Crystal record: LaAu5F8 (I-4m2)

LaAu5F8 was modelled from LaAg5F8 (I-4m2) by replacing Ag by Au.

Structure relaxed by HSE06 in our DFT code. Also run on that structure: r2SCAN+rVV10+SOC (our DFT code). Relaxed separately: r2SCAN (our DFT code).

Computing times, on virtual CPUs of a shared Intel Xeon server
Method | k-points | One run
HSE06 (our DFT code) | 3×3×3 | 2.7 min on 2 CPUs
r2SCAN (our DFT code) | 5×5×5 | 3.7 min on 1 CPU
r2SCAN+rVV10+SOC (our DFT code) | 5×5×5 | 6.2 min on 2 CPUs
HLE17 (VASP) | 5×5×5 | not given
r2SCANh+SOC (our DFT code) | 3×3×3 | 8.4 min on 16 CPUs
One run is the wall time to compute the 14-atom cell from scratch, at fixed geometry with those k-points, plus any analysis of its bands, orbitals and charges, which differs between methods. Semilocal runs correct the energies, forces and stresses of HSE06 (our DFT code) and r2SCANh+SOC (our DFT code) for a coarse k-mesh, and a single run's time leaves them out.

An atom moved by 0.9 Å as the cell relaxed, so its bonds may not be those that it was built with. The cell's proportions changed by 30% as it relaxed. A machine-learned potential finds that this structure, once disturbed, distorts and gains at least 74 meV per atom. The HSE06 k-mesh is coarse, which can put its gap about 0.05 eV off.

The crystal is tetragonal (I-4m2). Its primitive cell in extended XYZ format, in Å:
14
Lattice="-4.5738 4.5738 3.3623 4.5738 -4.5738 3.3623 4.5738 4.5738 -3.3623" pbc="T T T"
F 2.013 4.574 -0.271
F 4.574 2.013 0.271
F 2.561 0 3.091
F 0 2.561 3.634
F 6.611 0 0.371
F 4.574 2.037 2.992
F 2.537 0 0.371
F 4.574 -2.037 2.992
Au 0 0 0
Au 2.129 4.574 1.723
Au 0 6.703 1.639
Au -2.129 4.574 1.723
Au 0 2.445 1.639
La 4.574 0 1.681

La has 8 F at 2.42 to 2.46 Å.

At 0 K, HSE06 finds a vibration that is very soft or unstable.

Property | Method and value
Band gap (eV) | HSE06 gives 1.66, r2SCAN gives 1.09, r2SCAN+rVV10+SOC gives 0.68
Formation energy (eV/atom) | HSE06 gives −1.565, r2SCAN gives −1.649
Volume per atom (Å³) | HSE06 gives 20.10, r2SCAN gives 18.25
Harmonic-mean hole mass (m_e) | r2SCAN gives 1.86
Highest TO phonon at Γ (cm⁻¹) | HSE06 gives 514, r2SCAN gives 502

In HSE06 the gap is indirect.